Relaxed structures: YZrCo2

In YZrCo2, one Y atom in 8 was replaced by Ca, Tb or Er. All runs used one cell of 32 atoms, in which the atoms and the lattice relaxed.

YZrCo2 (P4/mmm), spin-polarized, relaxed in r2SCAN:
{"group": "P4/mmm", "cell": {"a": 3.277, "c": 6.651}, "sites": [["Co", "2h", 0.5, 0.5, 0.278], ["Y", "1a", 0, 0, 0], ["Zr", "1b", 0, 0, 0.5]]}

YZrCo2 (P4/mmm), spin-polarized, relaxed in r2SCAN+rVV10:
{"group": "P4/mmm", "cell": {"a": 3.264, "c": 6.625}, "sites": [["Co", "2h", 0.5, 0.5, 0.2776], ["Y", "1a", 0, 0, 0], ["Zr", "1b", 0, 0, 0.5]]}

YZrCo2 (P4/mmm), spin-polarized, relaxed in HISS:
{"group": "P4/mmm", "cell": {"a": 3.34, "c": 6.762}, "sites": [["Co", "2h", 0.5, 0.5, 0.2746], ["Y", "1a", 0, 0, 0], ["Zr", "1b", 0, 0, 0.5]]}

Ca substituting for Y in YZrCo2 (P4/mmm), 1 in 8, spin-polarized, relaxed in r2SCAN:
{"group": "I4/mmm", "cell": {"a": 9.257, "c": 13.322}, "sites": [["Ca", "2a", 0, 0, 0], ["Co", "16n", 0, 0.2492, 0.3617], ["Co", "16n", 0, 0.2539, 0.1413], ["Y", "2b", 0, 0, 0.5], ["Y", "4c", 0, 0.5, 0], ["Y", "8h", 0.2473, 0.2473, 0], ["Zr", "4d", 0, 0.5, 0.25], ["Zr", "4e", 0, 0, 0.2488], ["Zr", "8f", 0.25, 0.25, 0.25]]}

Ca substituting for Y in YZrCo2 (P4/mmm), 1 in 8, spin-polarized, relaxed in PBEsol:
{"group": "I4/mmm", "cell": {"a": 9.034, "c": 13.111}, "sites": [["Ca", "2a", 0, 0, 0], ["Co", "16n", 0, 0.2483, 0.3611], ["Co", "16n", 0, 0.2554, 0.1434], ["Y", "2b", 0, 0, 0.5], ["Y", "4c", 0, 0.5, 0], ["Y", "8h", 0.2467, 0.2467, 0], ["Zr", "4d", 0, 0.5, 0.25], ["Zr", "4e", 0, 0, 0.2487], ["Zr", "8f", 0.25, 0.25, 0.25]]}

Ca substituting for Y in YZrCo2 (P4/mmm), 1 in 8, spin-polarized, relaxed in r2SCAN+rVV10:
{"group": "I4/mmm", "cell": {"a": 9.22, "c": 13.269}, "sites": [["Ca", "2a", 0, 0, 0], ["Co", "16n", 0, 0.2492, 0.362], ["Co", "16n", 0, 0.2538, 0.141], ["Y", "2b", 0, 0, 0.5], ["Y", "4c", 0, 0.5, 0], ["Y", "8h", 0.2472, 0.2472, 0], ["Zr", "4d", 0, 0.5, 0.25], ["Zr", "4e", 0, 0, 0.2487], ["Zr", "8f", 0.25, 0.25, 0.25]]}

Ca substituting for Y in YZrCo2 (P4/mmm), 1 in 8, spin-polarized, relaxed in HSE06:
{"group": "I4/mmm", "cell": {"a": 9.395, "c": 13.492}, "sites": [["Ca", "2a", 0, 0, 0], ["Co", "16n", 0, 0.2496, 0.3628], ["Co", "16n", 0, 0.2535, 0.1397], ["Y", "2b", 0, 0, 0.5], ["Y", "4c", 0, 0.5, 0], ["Y", "8h", 0.2479, 0.2479, 0], ["Zr", "4d", 0, 0.5, 0.25], ["Zr", "4e", 0, 0, 0.2493], ["Zr", "8f", 0.25, 0.25, 0.25]]}

Ca substituting for Y in YZrCo2 (P4/mmm), 1 in 8, spin-polarized, relaxed in HISS:
{"group": "I4/mmm", "cell": {"a": 9.451, "c": 13.578}, "sites": [["Ca", "2a", 0, 0, 0], ["Co", "16n", 0, 0.2497, 0.363], ["Co", "16n", 0, 0.2534, 0.1392], ["Y", "2b", 0, 0, 0.5], ["Y", "4c", 0, 0.5, 0], ["Y", "8h", 0.2479, 0.2479, 0], ["Zr", "4d", 0, 0.5, 0.25], ["Zr", "4e", 0, 0, 0.2493], ["Zr", "8f", 0.25, 0.25, 0.25]]}
